Computed properties of CrTiH5 (Immm)

CrTiH5 was modelled from CrTiF5 (Immm) by replacing F by H.

Our DFT code relaxed the cell in r2SCAN, with our DFT code's soft PAW datasets, plane waves to 500 eV, Gaussian smearing of 0.1 eV. That geometry also served for the hybrid HSE06 (our DFT code). A copy was also relaxed with PBEsol (our DFT code).

Computing times, on virtual CPUs of a shared AMD EPYC server
Method | k-points | One run
r2SCAN (our DFT code) | 11×11×11 | 73 s on 1 CPU
r2SCAN (VASP) | 11×11×11 | not given
PBEsol (our DFT code) | 11×11×11 | 57 s on 1 CPU
r2SCAN+rVV10 (our DFT code) | 11×11×11 | 58 s on 2 CPUs
HSE06 (our DFT code) | 9×9×9 | 40 s on 6 CPUs
RPA@PBEsol (VASP) | n/a | not given
PBEsol+DMFT (w2dynamics) | 12×12×12 | not given
One run is the wall time to compute the 7-atom cell from scratch, at fixed geometry with those k-points, plus any analysis of its bands, orbitals and charges, which differs between methods. The RPA's time for a cell covers about twenty starts of its program, on the primitive cell and several k-meshes, which count as one run. DMFT's k-points and times are for primitive cells, which can have fewer atoms, and one run covers its bands and all the iterations of its loop.

A machine-learned potential finds that this structure, once disturbed, distorts and gains at least 278 meV per atom. r2SCAN tends to overstate a metal's moments. HSE06 tends to make a metal's bands too wide and its moments too large, so a GGA is often nearer to measurement. The density of states is a broadened average over interpolated bands, and can be 20% or more from the value at the Fermi level itself. Bulk CrTiH5 was computed with parallel spins. At its relaxed geometry under PBEsol, the lower of two antiparallel starts ends about 85 meV per magnetic atom higher, and no other order was tried.

data_CrTiH5
_symmetry_space_group_name_H-M 'Immm'
_symmetry_Int_Tables_number 71
_cell_length_a 3.365
_cell_length_b 5.429
_cell_length_c 7.031
_cell_angle_alpha 90
_cell_angle_beta 90
_cell_angle_gamma 90
loop_
_atom_site_label
_atom_site_fract_x
_atom_site_fract_y
_atom_site_fract_z
H1 0 0.5 0
H2 0.5 0.1638 0
H3 0 0 0.241
Ti1 0 0 0.5
Cr1 0 0 0

Formation energy (eV/atom): r2SCAN gives 0.068, PBEsol gives 0.175
Spin moment per atom (μB): r2SCAN gives 0.42, HSE06 gives 0.42, PBEsol gives 0.39
Volume per atom (Å³): r2SCAN gives 9.17, PBEsol gives 8.66
Density of states at E_F (states/eV per atom): r2SCAN gives 0.24, HSE06 gives 0.15, PBEsol gives 0.30
Highest phonon at Γ (cm⁻¹): PBEsol gives 2436

It has no band gap in r2SCAN, and the states at the Fermi level are mainly Ti d and Cr d. It has none in HSE06 either. Dynamical mean-field theory (PBEsol+DMFT in w2dynamics; U = 5.7 eV and J = 0.7 eV on Cr d; U = 4.6 eV and J = 0.57 eV on Ti d) describes the paramagnet at 600 K. Such results depend on U and J. The paramagnet is a bad metal, in which d electrons of Cr scatter too strongly to form quasiparticles, so it has no mass enhancement. It has unscreened d moments of up to 3.7 μB.

At 0 K, PBEsol finds it unstable, with imaginary vibration at the zone centre (down to 832i cm⁻¹). In r2SCAN it is unstable against its elements. The RPA's numerical error is about 5 meV per atom in a crystal with a clear gap and 15 in one without (40 in a magnetic metal), or at times three times that, so it doesn't resolve smaller differences. Its formation energies count from magnetic elements whose own energies can be 0.1 to 0.2 eV per atom off. In RPA@PBEsol (VASP), at the r2SCAN geometry and so with some strain energy, this crystal's formation energy from the elements is 0.217 eV/atom.